Crystal record: GeBi2In2S7 (P-3m1)

GeBi2In2S7 was built from GeBi2Sb2Te7 (P-3m1; itself made from GeSb4Te7 by substitution) by replacing Sb by In, then replacing Te by S.

Structure relaxed by rev-vdW-DF2 in the program VASP. Also run on that structure: LAK (VASP) and LDA (GPAW).

Computing times, on virtual CPUs of a shared server
Method | k-points | One run
rev-vdW-DF2 (VASP) | 8×8×1 | not given
LDA (GPAW) | 8×8×1 | 2.6 min on 2 CPUs
LAK (VASP) | 8×8×1 | not given
One run is the wall time to compute the 12-atom cell from scratch, at fixed geometry with those k-points, plus any analysis of its bands, orbitals and charges, which differs between methods.

Spin-orbit coupling is left out of the properties listed below, though the crystal holds Bi. The formation energy's elemental references include the S8 molecule. A review of the runs doubts the formation energy, as the reference from which the result counts may be unsound.

The crystal is trigonal (P-3m1). Its primitive cell in fractional coordinates:
a, b, c = 3.915, 3.915, 21.295 Å; α, β, γ = 90°, 90°, 120°
Ge 0 0 0.5
In 0.6667 0.3333 0.6539
In 0.3333 0.6667 0.3461
S 0.6667 0.3333 0.161
S 0.3333 0.6667 0.839
S 0 0 0.2902
S 0.3333 0.6667 0.5705
S 0.6667 0.3333 0.4295
S 0 0 0
S 0 0 0.7098
Bi 0.3333 0.6667 0.0899
Bi 0.6667 0.3333 0.9101

In has 6 S at 2.56 to 2.87 Å; Ge has 6 S at 2.71 Å; Bi has 6 S at 2.72 to 2.96 Å.

Band gap (eV): rev-vdW-DF2 gives 0.46, LAK gives 0.85, LDA gives 0.37
Formation energy (eV/atom): rev-vdW-DF2 gives −0.515
Volume per atom (Å³): rev-vdW-DF2 gives 23.56
Harmonic-mean electron mass (m_e): rev-vdW-DF2 gives 0.282, LDA gives 0.269
Harmonic-mean hole mass (m_e): LDA gives 0.86

In rev-vdW-DF2 the gap is indirect; the valence edge is mainly S p; the conduction edge is mainly In s, Ge p and S p.

At 0 K, local-orbital LDA in the program CP2K finds it unstable, with imaginary vibration at the zone centre (down to 110i cm⁻¹).